Relaxed structures: NbPO5

In NbPO5, every P atom was replaced by V or Sb. Each began in the structure of NbPO5, and the atoms and the lattice relaxed within its symmetry.

NbPO5 (P4/nmm), relaxed in HSE06 (VASP):
{"group": "P4/nmm", "origin": 2, "cell": {"a": 6.412, "c": 4.13}, "sites": [["Nb", "2c", 0.25, 0.25, 0.7197], ["O", "2c", 0.25, 0.25, 0.2984], ["O", "8i", 0.0551, 0.75, 0.2102], ["P", "2a", 0.25, 0.75, 0]]}

NbVO5 (P4/nmm), relaxed in PBEsol (Quantum ESPRESSO):
{"group": "P4/nmm", "origin": 2, "cell": {"a": 6.773, "c": 4.059}, "sites": [["Nb", "2c", 0.25, 0.25, 0.6992], ["O", "2c", 0.25, 0.25, 0.2607], ["O", "8i", 0.0409, 0.75, 0.2351], ["V", "2a", 0.25, 0.75, 0]]}

NbSbO5 (P4/nmm), unstable to distortion according to a learned potential, relaxed in PBEsol (Quantum ESPRESSO):
{"group": "P4/nmm", "origin": 2, "cell": {"a": 7.066, "c": 3.96}, "sites": [["Nb", "2c", 0.25, 0.25, 0.7001], ["O", "2c", 0.25, 0.25, 0.2422], ["O", "8i", 0.0299, 0.75, 0.2657], ["Sb", "2a", 0.25, 0.75, 0]]}

NbVO5 (P4/nmm), held on the lattice of NbPO5, relaxed in HSE06 (VASP):
{"group": "P4/nmm", "origin": 2, "cell": {"a": 6.412, "c": 4.128}, "sites": [["Nb", "2c", 0.25, 0.25, 0.655], ["O", "2c", 0.25, 0.25, 0.2311], ["O", "8i", 0.045, 0.75, 0.2502], ["V", "2a", 0.25, 0.75, 0]]}

NbVO5 (P4/nmm), held on the lattice of NbPO5, relaxed in PBEsol (Quantum ESPRESSO):
{"group": "P4/nmm", "origin": 2, "cell": {"a": 6.452, "c": 4.07}, "sites": [["Nb", "2c", 0.25, 0.25, 0.656], ["O", "2c", 0.25, 0.25, 0.2196], ["O", "8i", 0.0452, 0.75, 0.2564], ["V", "2a", 0.25, 0.75, 0]]}

NbVO5 (P4/nmm), held on the lattice of NbPO5, relaxed in r2SCAN (VASP):
{"group": "P4/nmm", "origin": 2, "cell": {"a": 6.428, "c": 4.092}, "sites": [["Nb", "2c", 0.25, 0.25, 0.6511], ["O", "2c", 0.25, 0.25, 0.2185], ["O", "8i", 0.0454, 0.75, 0.2568], ["V", "2a", 0.25, 0.75, 0]]}
